Relaxed structures: K2BaMnV2O8

One point defect at a time was put into K2BaMnV2O8: O vacancy (2-fold site); Ba-on-K antisite; V vacancy. The perfect cell has 28 atoms. Its lattice was held, and the atoms relaxed.

K2BaMnV2O8 (P-3m1), spin-polarized, relaxed in r2SCAN+rVV10:
{"group": "P-3m1", "cell": {"a": 5.658, "c": 7.317}, "sites": [["Ba", "1a", 0, 0, 0], ["K", "2d", "1/3", "2/3", 0.654], ["Mn", "1b", 0, 0, 0.5], ["O", "2d", "1/3", "2/3", 0.0018], ["O", "6i", 0.1686, 0.3372, 0.3138], ["V", "2d", "1/3", "2/3", 0.2307]]}

A neutral O vacancy (2-fold site) in K2BaMnV2O8 (P-3m1), 28-atom cell, spin-polarized, relaxed in r2SCAN:
27
Lattice="5.6912 0 0 -2.8456 4.9287 0 0 0 14.7059" pbc="T T T"
Ba 2.912 4.721 0.01
O 2.776 1.838 0.064
V 2.861 1.61 1.727
O 4.287 0.757 2.204
O 1.476 0.757 2.303
K 0.031 3.224 2.439
O 2.885 3.175 2.448
Mn -2.844 4.928 3.701
K 2.819 1.691 4.879
O -0.031 1.704 4.985
O 1.418 4.18 5.114
O -1.485 4.186 5.2
V -0.025 3.339 5.485
Ba -0.056 0.145 7.334
O 2.907 1.434 7.431
V 2.839 1.668 9.086
O 2.823 3.344 9.511
O 1.416 0.919 9.714
O 4.229 0.923 9.784
K -0.012 3.341 9.774
Mn 2.844 4.919 11.03
K 2.854 1.562 12.224
O -1.375 3.971 12.234
O 1.421 3.979 12.31
O 0.019 1.554 12.544
V 0.006 3.234 12.956
O -0.071 3.503 14.61

A neutral O vacancy (2-fold site) in K2BaMnV2O8 (P-3m1), 28-atom cell, spin-polarized, relaxed in PBEsol:
27
Lattice="5.6487 0 0 -2.8243 4.8919 0 0 0 14.5845" pbc="T T T"
Ba 2.894 4.651 0.006
O 2.752 1.866 0.064
V 2.843 1.595 1.722
O 4.274 0.735 2.185
O 1.455 0.735 2.292
K 0.035 3.193 2.402
O 2.869 3.155 2.46
Mn 0.002 0.004 3.664
O -0.034 1.703 4.918
K 2.792 1.693 4.857
O 1.412 4.168 5.067
O -1.492 4.172 5.171
V -0.029 3.329 5.436
Ba -0.069 0.173 7.294
O 2.906 1.353 7.367
V 2.819 1.656 9.014
O 2.8 3.345 9.4
O 1.391 0.919 9.656
O 4.211 0.929 9.736
K -0.011 3.327 9.664
Mn 2.824 4.877 10.937
K 2.832 1.53 12.133
O -1.377 3.92 12.102
O 1.424 3.93 12.18
O 0.019 1.504 12.472
V 0.006 3.198 12.84
O -0.076 3.527 14.485

A neutral O vacancy (2-fold site) in K2BaMnV2O8 (P-3m1), 28-atom cell, spin-polarized, relaxed in r2SCAN+rVV10:
27
Lattice="5.6585 0 0 -2.8292 4.9004 0 0 0 14.6341" pbc="T T T"
O 2.766 1.811 0.039
Ba 2.886 4.71 0.008
V 2.842 1.601 1.705
O 4.262 0.755 2.203
O 1.458 0.754 2.288
O 2.862 3.168 2.42
K 0.026 3.209 2.452
Mn -2.829 4.899 3.68
K 2.807 1.676 4.834
O -0.026 1.685 4.972
O 1.416 4.154 5.092
O -1.475 4.157 5.165
V -0.021 3.316 5.479
Ba -0.046 0.135 7.306
O 2.876 1.441 7.372
V 2.822 1.657 9.03
O 2.81 3.323 9.48
O 1.406 0.904 9.665
O 4.212 0.906 9.719
K -0.011 3.317 9.741
Mn 2.828 4.892 10.978
K 2.837 1.562 12.143
O -1.374 3.963 12.195
O 1.415 3.969 12.259
O 0.017 1.549 12.471
V 0.006 3.22 12.908
O -0.061 3.469 14.565

A neutral Ba-on-K antisite in K2BaMnV2O8 (P-3m1), 28-atom cell, spin-polarized, relaxed in r2SCAN:
28
Lattice="5.6912 0 0 -2.8456 4.9287 0 0 0 14.7059" pbc="T T T"
O 3.255 1.95 0.022
Ba 2.661 4.795 0.006
V 2.775 1.61 1.63
O 1.285 0.746 2.134
O 4.116 0.711 2.447
Ba -0.131 3.216 2.499
O 2.664 3.21 2.474
Mn 2.776 4.898 3.684
K 2.853 1.66 4.846
O 0.055 1.73 4.977
O -1.336 4.137 4.991
O 1.439 4.134 5.27
V -0.004 3.297 5.714
Ba 0.134 0.113 7.383
O 2.667 1.528 7.423
O -0.24 3.14 7.365
V 2.85 1.666 9.085
O 4.284 0.881 9.641
O 2.878 3.314 9.605
O 1.488 0.89 9.806
K 0.014 3.319 9.882
Mn -0.001 0.015 11.032
K 2.829 1.637 12.226
O 1.339 4.055 12.247
O -1.433 4.077 12.423
O -0.028 1.647 12.48
V -0.011 3.292 12.988
O 0.222 3.489 14.661

A neutral Ba-on-K antisite in K2BaMnV2O8 (P-3m1), 28-atom cell, spin-polarized, relaxed in PBEsol:
28
Lattice="5.6487 0 0 -2.8243 4.8919 0 0 0 14.5845" pbc="T T T"
O 3.118 1.905 0.027
V 2.784 1.625 1.656
O 1.311 0.768 2.074
O 4.126 0.764 2.409
Ba -0.095 3.22 2.511
O 2.709 3.197 2.453
Mn 2.774 4.876 3.708
O 0.083 1.73 4.854
K 2.863 1.67 4.861
O -1.31 4.125 4.887
O 1.467 4.129 5.222
V 0.01 3.28 5.657
Ba 0.139 0.156 7.343
O -0.293 3.033 7.292
O 2.604 1.422 7.356
V 2.813 1.648 9.012
O 2.84 3.313 9.492
O 4.248 0.872 9.596
O 1.452 0.891 9.763
K 0 3.3 9.792
Mn 2.807 4.891 10.937
K 2.797 1.6 12.102
O 1.341 4.01 12.154
O -1.447 4.03 12.309
O -0.042 1.594 12.416
V -0.021 3.252 12.898
Ba 2.661 4.742 14.524
O 0.189 3.49 14.58

A neutral V vacancy in K2BaMnV2O8 (P-3m1), 28-atom cell, spin-polarized, relaxed in r2SCAN:
27
Lattice="5.6912 0 0 -2.8456 4.9287 0 0 0 14.7059" pbc="T T T"
Ba 5.402 0.025 0.073
V 2.515 1.501 1.623
O 2.479 3.143 1.907
O 3.966 0.92 2.2
O 1.089 0.704 2.488
K -0.114 3.345 2.707
Mn 0.365 0.362 4.095
O 1.905 4.396 4.422
O 0.152 1.799 4.843
O -1.263 4.574 4.934
K 3.068 2.045 5.09
Ba -0.086 0.328 7.419
O 3.895 2.18 7.68
O 1.339 2.864 7.695
V 2.513 2.164 8.672
O 1.846 0.668 9.118
K -0.238 3.266 9.793
O 4.554 0.642 10.02
O 2.742 3.209 10.077
Mn 2.556 4.723 11.209
K 2.632 1.42 12.031
O -0.167 1.462 12.337
O -1.63 3.93 12.363
O 1.192 3.927 12.512
V -0.252 3.078 12.985
O -0.36 2.924 14.631
O 2.38 1.128 14.692

A neutral V vacancy in K2BaMnV2O8 (P-3m1), 28-atom cell, spin-polarized, relaxed in PBEsol:
27
Lattice="5.6487 0 0 -2.8243 4.8919 0 0 0 14.5845" pbc="T T T"
Ba 5.353 0.069 0.083
V 2.501 1.484 1.604
O 2.43 3.134 1.831
O 3.961 0.951 2.214
O 1.084 0.698 2.466
K -0.115 3.319 2.697
Mn 0.326 0.344 4.059
O 1.859 4.312 4.374
O 0.096 1.776 4.826
O -1.273 4.537 4.908
K 3.022 2.02 5.058
Ba -0.071 0.355 7.346
O 3.901 2.208 7.616
O 1.338 2.872 7.622
V 2.512 2.163 8.593
O 1.861 0.647 8.979
K -0.235 3.249 9.709
O 4.54 0.629 9.933
O 2.715 3.175 10.029
Mn 2.513 4.673 11.141
K 2.61 1.404 11.946
O -0.155 1.449 12.222
O -1.624 3.911 12.27
O 1.204 3.918 12.407
V -0.246 3.058 12.883
O -0.347 2.869 14.525
O 2.401 1.049 14.561

A neutral V vacancy in K2BaMnV2O8 (P-3m1), 28-atom cell, spin-polarized, relaxed in r2SCAN+rVV10:
27
Lattice="5.6585 0 0 -2.8292 4.9004 0 0 0 14.6341" pbc="T T T"
Ba 5.393 0.018 0.069
V 2.522 1.504 1.626
O 2.501 3.14 1.945
O 3.966 0.904 2.203
O 1.091 0.706 2.468
K -0.122 3.321 2.69
Mn 0.332 0.345 4.064
O 1.851 4.366 4.419
O 0.144 1.782 4.816
O -1.28 4.523 4.901
K 3.032 2.012 5.055
Ba -0.084 0.294 7.372
O 3.865 2.133 7.624
O 1.32 2.813 7.647
V 2.495 2.127 8.634
O 1.804 0.653 9.122
K -0.229 3.233 9.751
O 4.494 0.651 9.958
O 2.731 3.205 10.007
Mn 2.554 4.721 11.133
K 2.627 1.43 11.967
O -0.155 1.471 12.267
O -1.617 3.93 12.299
O 1.2 3.924 12.451
V -0.241 3.081 12.926
O 2.393 1.164 14.614
O -0.352 2.929 14.573
